Relaxed structures: Y2ScGaN4

In Y2ScGaN4, every Ga atom was replaced by B, Al or In. Each began in the structure of Y2ScGaN4, and the atoms and the lattice relaxed within its symmetry.

Y2ScGaN4 (Pmmm), unstable to distortion according to a learned potential, relaxed in PBEsol (Quantum ESPRESSO):
{"group": "Pmmm", "cell": {"a": 3.307, "b": 4.644, "c": 6.561}, "sites": [["Ga", "1h", 0.5, 0.5, 0.5], ["N", "1b", 0.5, 0, 0], ["N", "1d", 0.5, 0, 0.5], ["N", "2r", 0, 0.5, 0.2493], ["Sc", "1f", 0.5, 0.5, 0], ["Y", "2q", 0, 0, 0.2538]]}

Y2ScBN4 (Pmmm), unstable to distortion according to a learned potential, relaxed in PBEsol (Quantum ESPRESSO):
{"group": "Pmmm", "cell": {"a": 3.237, "b": 4.612, "c": 6.424}, "sites": [["B", "1h", 0.5, 0.5, 0.5], ["N", "1b", 0.5, 0, 0], ["N", "1d", 0.5, 0, 0.5], ["N", "2r", 0, 0.5, 0.2726], ["Sc", "1f", 0.5, 0.5, 0], ["Y", "2q", 0, 0, 0.2599]]}

Y2ScAlN4 (Pmmm), unstable to distortion according to a learned potential, relaxed in PBEsol (Quantum ESPRESSO):
{"group": "Pmmm", "cell": {"a": 3.272, "b": 4.632, "c": 6.526}, "sites": [["Al", "1h", 0.5, 0.5, 0.5], ["N", "1b", 0.5, 0, 0], ["N", "1d", 0.5, 0, 0.5], ["N", "2r", 0, 0.5, 0.2614], ["Sc", "1f", 0.5, 0.5, 0], ["Y", "2q", 0, 0, 0.2546]]}

Y2ScInN4 (Pmmm), relaxed in r2SCAN (VASP):
{"group": "Pmmm", "cell": {"a": 3.376, "b": 4.74, "c": 6.73}, "sites": [["In", "1h", 0.5, 0.5, 0.5], ["N", "1b", 0.5, 0, 0], ["N", "1d", 0.5, 0, 0.5], ["N", "2r", 0, 0.5, 0.2364], ["Sc", "1f", 0.5, 0.5, 0], ["Y", "2q", 0, 0, 0.2493]]}

Y2ScInN4 (Pmmm), relaxed in PBEsol (Quantum ESPRESSO):
{"group": "Pmmm", "cell": {"a": 3.353, "b": 4.702, "c": 6.682}, "sites": [["In", "1h", 0.5, 0.5, 0.5], ["N", "1b", 0.5, 0, 0], ["N", "1d", 0.5, 0, 0.5], ["N", "2r", 0, 0.5, 0.2342], ["Sc", "1f", 0.5, 0.5, 0], ["Y", "2q", 0, 0, 0.2492]]}

Y2ScInN4 (Pmmm), held on the lattice of Y2ScGaN4, relaxed in r2SCAN (VASP):
{"group": "Pmmm", "cell": {"a": 3.327, "b": 4.678, "c": 6.605}, "sites": [["In", "1h", 0.5, 0.5, 0.5], ["N", "1b", 0.5, 0, 0], ["N", "1d", 0.5, 0, 0.5], ["N", "2r", 0, 0.5, 0.2369], ["Sc", "1f", 0.5, 0.5, 0], ["Y", "2q", 0, 0, 0.2496]]}

Y2ScInN4 (Pmmm), held on the lattice of Y2ScGaN4, relaxed in PBEsol (Quantum ESPRESSO):
{"group": "Pmmm", "cell": {"a": 3.307, "b": 4.644, "c": 6.561}, "sites": [["In", "1h", 0.5, 0.5, 0.5], ["N", "1b", 0.5, 0, 0], ["N", "1d", 0.5, 0, 0.5], ["N", "2r", 0, 0.5, 0.2348], ["Sc", "1f", 0.5, 0.5, 0], ["Y", "2q", 0, 0, 0.2495]]}
